Relaxed structures: TaCo3

A uniaxial stress strained TaCo3 along [0001]. Positive strain is tensile. The atoms and the rest of the lattice relaxed, so that the only stress is the imposed one.

TaCo3 (R-3m), relaxed in PBE (VASP):
{"group": "R-3m", "cell": {"a": 5.154, "c": 18.737}, "sites": [["Co", "9e", 0, 0.5, 0], ["Co", "18h", 0.0186, 0.5093, 0.2232], ["Ta", "3a", 0, 0, 0], ["Ta", "6c", 0, 0, 0.2185]]}

TaCo3 (R-3m), +1.5% uniaxial strain along [0001], relaxed in PBE (VASP):
{"group": "R-3m", "cell": {"a": 5.136, "c": 19.018}, "sites": [["Co", "9e", 0, 0.5, 0], ["Co", "18h", 0.0177, 0.5089, 0.2233], ["Ta", "3a", 0, 0, 0], ["Ta", "6c", 0, 0, 0.2186]]}

TaCo3 (R-3m), +3% uniaxial strain along [0001], relaxed in PBE (VASP):
{"group": "R-3m", "cell": {"a": 5.121, "c": 19.299}, "sites": [["Co", "9e", 0, 0.5, 0], ["Co", "18h", 0.017, 0.5085, 0.2233], ["Ta", "3a", 0, 0, 0], ["Ta", "6c", 0, 0, 0.2186]]}

TaCo3 (R-3m), +4.5% uniaxial strain along [0001], relaxed in PBE (VASP):
{"group": "R-3m", "cell": {"a": 5.106, "c": 19.58}, "sites": [["Co", "9e", 0, 0.5, 0], ["Co", "18h", 0.0163, 0.5081, 0.2234], ["Ta", "3a", 0, 0, 0], ["Ta", "6c", 0, 0, 0.2186]]}

TaCo3 (R-3m), +4.5% uniaxial strain along [0001], other dimensions held, relaxed in PBE (VASP):
{"group": "R-3m", "cell": {"a": 5.154, "c": 19.58}, "sites": [["Co", "9e", 0, 0.5, 0], ["Co", "18h", 0.0168, 0.5084, 0.2233], ["Ta", "3a", 0, 0, 0], ["Ta", "6c", 0, 0, 0.2185]]}
